WTa3S3Se5 (Pm)

WTa3S3Se5 was built from WMo3S3Se5 (Pm; itself made from MoSe2 by substitution) by replacing Mo by Ta.

VASP relaxed the cell in PBE+D3(BJ), with PBE PAW potentials (S, Se, Ta_pv, W_sv), a 450 eV cutoff, Gaussian smearing of 0.1 eV.

Computing times, on virtual CPUs of a shared server
Method | k-points | One run
PBE+D3(BJ) (VASP) | 6×11×3 | 1.9 min on 8 CPUs
r2SCAN+rVV10 (VASP) | 6×11×3 | 4.4 min on 8 CPUs
One run is the wall time to compute the 12-atom cell from scratch, at fixed geometry with those k-points, plus any analysis of its bands, orbitals and charges, which differs between methods.

The density of states is a broadened average over interpolated bands, and can be 20% or more from the value at the Fermi level itself. The formation energy's elemental references include the S8 molecule.

data_WTa3S3Se5
_symmetry_space_group_name_H-M 'Pm'
_symmetry_Int_Tables_number 6
_cell_length_a 5.803
_cell_length_b 3.344
_cell_length_c 12.459
_cell_angle_alpha 90
_cell_angle_beta 90.74
_cell_angle_gamma 90
loop_
_atom_site_label
_atom_site_fract_x
_atom_site_fract_y
_atom_site_fract_z
S1 0.337 0 0.8781
S2 0.3308 0 0.6243
S3 0.1578 0.5 0.123
Se1 0.1659 0.5 0.3858
Se2 0.8414 0.5 0.8858
Se3 0.6699 0 0.3782
Se4 0.8337 0.5 0.6168
Se5 0.6645 0 0.1138
Ta1 0.1826 0.5 0.7511
Ta2 0.3194 0 0.2454
Ta3 0.6558 0 0.7514
W1 0.8412 0.5 0.2463

Property | PBE+D3(BJ)
Formation energy (eV/atom) | −0.876
Volume per atom (Å³) | 20.14
Density of states within 0.4 eV of E_F (states/eV per atom) | 0.50

It has no band gap in PBE+D3(BJ). Local-orbital vdW-DF in the program SIESTA disagrees on the volume per atom, giving 23.03 Å³.